Relaxed structures: SnSSe

Biaxial strain was applied to SnSSe in the (100) plane. Positive strain is tensile. Indices refer to the conventional cell of the ordered crystal (P21/m). On the hexagonal axes of the simpler crystal in which S and Se aren't told apart, (100) is of the type {0001}. The atoms and the rest of the lattice relaxed, so that the only stress is the imposed one.

SnSSe (P21/m), -1.6% biaxial strain in the (100) plane, relaxed in PBE+D3(BJ) (Quantum ESPRESSO) (doubtful):
{"group": "P2_1/m", "cell": {"a": 5.999, "b": 3.697, "c": 6.389, "beta": 90.57}, "sites": [["S", "2e", 0.248, 0.25, 0.5814], ["Se", "2e", 0.2709, 0.75, 0.0896], ["Sn", "2e", 0.006, 0.75, 0.7467]]}

SnSSe (P21/m), -0.8% biaxial strain in the (100) plane, relaxed in PBE+D3(BJ) (Quantum ESPRESSO):
{"group": "P2_1/m", "cell": {"a": 5.965, "b": 3.727, "c": 6.441, "beta": 90.55}, "sites": [["S", "2e", 0.2478, 0.25, 0.5815], ["Se", "2e", 0.2708, 0.75, 0.0892], ["Sn", "2e", 0.0058, 0.75, 0.7465]]}

SnSSe (P21/m), +0.8% biaxial strain in the (100) plane, relaxed in PBE+D3(BJ) (Quantum ESPRESSO):
{"group": "P2_1/m", "cell": {"a": 5.866, "b": 3.788, "c": 6.544, "beta": 90.48}, "sites": [["S", "2e", 0.2486, 0.25, 0.5814], ["Se", "2e", 0.2719, 0.75, 0.0885], ["Sn", "2e", 0.0052, 0.75, 0.7459]]}

SnSSe (P21/m), +1.6% biaxial strain in the (100) plane, relaxed in PBE+D3(BJ) (Quantum ESPRESSO):
{"group": "P2_1/m", "cell": {"a": 5.809, "b": 3.818, "c": 6.596, "beta": 90.45}, "sites": [["S", "2e", 0.2493, 0.25, 0.5814], ["Se", "2e", 0.2729, 0.75, 0.0882], ["Sn", "2e", 0.0049, 0.75, 0.7455]]}

SnSSe (P21/m), +1.6% biaxial strain in the (100) plane, other dimensions held, relaxed in PBE+D3(BJ) (Quantum ESPRESSO):
{"group": "P2_1/m", "cell": {"a": 5.915, "b": 3.818, "c": 6.596, "beta": 90.54}, "sites": [["S", "2e", 0.2447, 0.25, 0.5823], ["Se", "2e", 0.2688, 0.75, 0.0878], ["Sn", "2e", 0.0038, 0.75, 0.7457]]}
